Relaxed structures: Ru3CoNi2Al6

One point defect at a time was put into Ru3CoNi2Al6: Al vacancy (14-fold site); Co-on-Ru antisite (site 2 of 2). The perfect cell has 24 atoms. Its lattice was held, and the atoms relaxed.

Ru3CoNi2Al6 (I4/mmm), relaxed in r2SCAN:
{"group": "I4/mmm", "cell": {"a": 4.126, "c": 17.5}, "sites": [["Al", "4d", 0, 0.5, 0.25], ["Al", "8g", 0, 0.5, 0.0812], ["Co", "2b", 0, 0, 0.5], ["Ni", "4e", 0, 0, 0.1666], ["Ru", "2a", 0, 0, 0], ["Ru", "4e", 0, 0, 0.3331]]}

Ru3CoNi2Al6 (I4/mmm), relaxed in PBEsol:
{"group": "I4/mmm", "cell": {"a": 4.121, "c": 17.478}, "sites": [["Al", "4d", 0, 0.5, 0.25], ["Al", "8g", 0, 0.5, 0.0813], ["Co", "2b", 0, 0, 0.5], ["Ni", "4e", 0, 0, 0.1667], ["Ru", "2a", 0, 0, 0], ["Ru", "4e", 0, 0, 0.3331]]}

A neutral Al vacancy (14-fold site) in Ru3CoNi2Al6 (I4/mmm), 24-atom cell, relaxed in r2SCAN:
23
Lattice="-4.1258 4.1258 0 -4.1258 -4.1258 0 2.0629 2.0629 8.7499" pbc="T T T"
Co -6.185 2.063 0.007
Co -2.066 2.063 0.007
Ru -4.125 0.081 0.052
Ru -4.126 4.044 0.052
Al -4.126 -2.063 1.423
Al -6.189 0 1.434
Al -2.063 0 1.436
Ni -4.127 0.011 2.9
Ru -6.135 2.062 2.877
Ru -2.117 2.064 2.877
Ni -4.125 4.115 2.9
Al -4.126 -2.063 4.291
Al -2.063 0 4.346
Al -6.189 0 4.358
Al -4.126 2.063 4.364
Ni -2.066 -2.059 5.838
Ru -4.111 -0.01 5.829
Ru -0.015 0.01 5.829
Ni -2.06 2.059 5.838
Al -4.126 2.063 7.34
Al 0 2.063 7.345
Al -2.063 4.126 7.32
Al -2.063 0 7.411

A neutral Al vacancy (14-fold site) in Ru3CoNi2Al6 (I4/mmm), 24-atom cell, relaxed in PBEsol:
23
Lattice="-4.1208 4.1208 0 -4.1208 -4.1208 0 2.0604 2.0604 8.7389" pbc="T T T"
Co -6.174 2.061 0.009
Co -2.068 2.06 0.009
Ru -4.121 0.087 0.057
Ru -4.121 4.034 0.057
Al -4.121 -2.06 1.422
Al -6.181 0 1.434
Al -2.06 0 1.436
Ni -4.122 0.014 2.896
Ru -6.121 2.059 2.87
Ru -2.12 2.062 2.87
Ni -4.119 4.107 2.896
Al -4.121 -2.06 4.283
Al -2.06 0 4.339
Al -6.181 0 4.353
Al -4.121 2.06 4.359
Ni -2.065 -2.055 5.829
Ru -4.105 -0.011 5.822
Ru -0.015 0.011 5.822
Ni -2.056 2.055 5.829
Al -4.121 2.06 7.33
Al 0 2.06 7.336
Al -2.06 4.121 7.309
Al -2.06 0 7.402

A neutral Co-on-Ru antisite (site 2 of 2) in Ru3CoNi2Al6 (I4/mmm), 24-atom cell, relaxed in r2SCAN:
{"group": "Cmmm", "cell": {"a": 5.835, "b": 17.5, "c": 5.835}, "sites": [["Al", "8m", 0.25, 0.25, 0.251], ["Al", "16r", 0.247, 0.0805, 0.247], ["Co", "2a", 0, 0, 0], ["Co", "2b", 0, 0.5, 0], ["Co", "2d", 0, 0, 0.5], ["Ni", "4i", 0, 0.1663, 0], ["Ni", "4j", 0, 0.3337, 0.5], ["Ru", "2c", 0, 0.5, 0.5], ["Ru", "4i", 0, 0.3339, 0], ["Ru", "4j", 0, 0.1659, 0.5]]}

A neutral Co-on-Ru antisite (site 2 of 2) in Ru3CoNi2Al6 (I4/mmm), 24-atom cell, relaxed in PBEsol:
{"group": "Cmmm", "cell": {"a": 5.828, "b": 17.478, "c": 5.828}, "sites": [["Al", "8m", 0.25, 0.25, 0.2512], ["Al", "16r", 0.2469, 0.0805, 0.2468], ["Co", "2a", 0, 0, 0], ["Co", "2b", 0, 0.5, 0], ["Co", "2d", 0, 0, 0.5], ["Ni", "4i", 0, 0.1666, 0], ["Ni", "4j", 0, 0.3338, 0.5], ["Ru", "2c", 0, 0.5, 0.5], ["Ru", "4i", 0, 0.3339, 0], ["Ru", "4j", 0, 0.1658, 0.5]]}
